Relaxed structures: CdTe

Biaxial strain was applied to CdTe in the (0001) plane. Positive strain is tensile. The atoms and the rest of the lattice relaxed, so that the only stress is the imposed one.

CdTe (P63mc), +1% biaxial strain in the (0001) plane, relaxed in PBE (VASP):
{"group": "P6_3mc", "cell": {"a": 4.722, "c": 7.611}, "sites": [["Cd", "2b", "1/3", "2/3", 0.9986], ["Te", "2b", "1/3", "2/3", 0.3764]]}

CdTe (P63mc), +2% biaxial strain in the (0001) plane, relaxed in PBE (VASP):
{"group": "P6_3mc", "cell": {"a": 4.769, "c": 7.558}, "sites": [["Cd", "2b", "1/3", "2/3", 0.9971], ["Te", "2b", "1/3", "2/3", 0.3779]]}

CdTe (P63mc), +3% biaxial strain in the (0001) plane, relaxed in PBE (VASP):
{"group": "P6_3mc", "cell": {"a": 4.816, "c": 7.505}, "sites": [["Cd", "2b", "1/3", "2/3", 0.9957], ["Te", "2b", "1/3", "2/3", 0.3793]]}

CdTe (P63mc), +3% biaxial strain in the (0001) plane, other dimensions held, relaxed in PBE (VASP):
{"group": "P6_3mc", "cell": {"a": 4.816, "c": 7.665}, "sites": [["Cd", "2b", "1/3", "2/3", 0.9978], ["Te", "2b", "1/3", "2/3", 0.3772]]}
